Computed properties of SrLi2S2 (I41/amd)

SrLi2S2 was modelled from SrCu2O2 (I41/amd) by replacing Cu by Li, then replacing O by S.

How was it computed?
Structure relaxed by HSE06 in the program VASP. Also run on that structure: G0W0@r2SCAN (VASP). Relaxed separately: r2SCAN (VASP).

Computing times, on virtual CPUs of a shared AMD EPYC server
Method | k-points | One run
HSE06 (VASP) | 3×3×3 | 5.2 min on 8 CPUs
r2SCAN (VASP) | 6×6×6 | 2.2 min on 6 CPUs
v2-sregTM (VASP) | 6×6×6 | 2.9 min on 2 CPUs
revPBE0 (VASP) | 3×3×3 | 1.7 min on 16 CPUs
G0W0@r2SCAN (VASP) | 3×3×3 | 61 min on 16 CPUs
evGW@r2SCAN (VASP) | 3×3×3 | 23 min on 16 CPUs
G0W0+BSE (VASP) | 5×5×5 | 45 min on 16 CPUs
One run is the wall time to compute the 10-atom cell from scratch, at fixed geometry with those k-points, plus any analysis of its bands, orbitals and charges, which differs between methods. Semilocal runs correct the energies, forces and stresses of HSE06 (VASP) for a coarse k-mesh, and a single run's time leaves them out. The time of a method with +BSE in its name includes its semilocal bands and screening, but not the run whose gap it borrows.

A machine-learned potential finds that this structure, once disturbed, distorts and gains at least 65 meV per atom. The G0W0@r2SCAN gap is rough, as its basis and k-mesh aren't fully converged. The formation energy's elemental references include the S8 molecule. The HSE06 k-mesh is coarse, which can put its gap about 0.05 eV off.

Where are the atoms?
The crystal is tetragonal (I41/amd). Its primitive cell in extended XYZ format, in Å:
10
Lattice="-3.0121 3.0121 6.2586 3.0121 -3.0121 6.2586 3.0121 3.0121 -6.2586" pbc="T T T"
S 0 0 9.226
S 3.012 0 0.162
S 3.012 0 6.097
S 0 0 3.291
Li 0 4.518 1.565
Li 1.506 3.012 4.694
Li 0 1.506 1.565
Li -1.506 3.012 4.694
Sr 3.012 0 3.129
Sr 0 0 6.259

What is known of its stability?
At 0 K, the machine-learned potential SevenNet-0+D3(BJ) finds it unstable, with imaginary vibration at the zone centre (down to 133i cm⁻¹).

What does the calculation predict?
Band gap (eV): HSE06 gives 4.02, G0W0@r2SCAN gives 4.77, r2SCAN gives 3.54
Formation energy (eV/atom): HSE06 gives −1.603, r2SCAN gives −1.712
Volume per atom (Å³): HSE06 gives 22.71, r2SCAN gives 22.82
Harmonic-mean electron mass (m_e): r2SCAN gives 0.543

In HSE06 the gap is direct; the valence edge is mainly S p; the conduction edge is mainly S s. evGW@r2SCAN tends to overestimate gaps. The self-consistent evGW@r2SCAN in the program VASP gives a band gap of 5.18 eV. Excitons were added by the Bethe-Salpeter equation (G0W0+BSE, in VASP), on r2SCAN bands moved rigidly to the gap of G0W0@r2SCAN. The equation's k-mesh and limited bands can put its refractive index 5% off, or 10% near the absorption edge. Too narrow a borrowed gap puts the excitons too low by as much, and an index too high. In G0W0+BSE, the mean refractive index at 589 nm is 2.15.